Relaxed structures: ZrC

In ZrC, every C atom was replaced by B or N. Each began in the structure of ZrC, and the atoms and the lattice relaxed within its symmetry.

ZrB (Fm-3m), relaxed in LDA (VASP):
{"group": "Fm-3m", "cell": {"a": 4.837}, "sites": [["B", "4b", 0, 0, 0.5], ["Zr", "4a", 0, 0, 0]]}

ZrB (Fm-3m), relaxed in r2SCAN (our DFT code):
{"group": "Fm-3m", "cell": {"a": 4.911}, "sites": [["B", "4b", 0, 0, 0.5], ["Zr", "4a", 0, 0, 0]]}

ZrN (Fm-3m), held on the lattice of ZrC, relaxed in PBEsol (our DFT code):
{"group": "Fm-3m", "cell": {"a": 4.669}, "sites": [["N", "4b", 0, 0, 0.5], ["Zr", "4a", 0, 0, 0]]}

ZrN (Fm-3m), held on the lattice of ZrC, relaxed in LDA (VASP):
{"group": "Fm-3m", "cell": {"a": 4.648}, "sites": [["N", "4b", 0, 0, 0.5], ["Zr", "4a", 0, 0, 0]]}

ZrN (Fm-3m), held on the lattice of ZrC, relaxed in r2SCAN (our DFT code):
{"group": "Fm-3m", "cell": {"a": 4.711}, "sites": [["N", "4b", 0, 0, 0.5], ["Zr", "4a", 0, 0, 0]]}
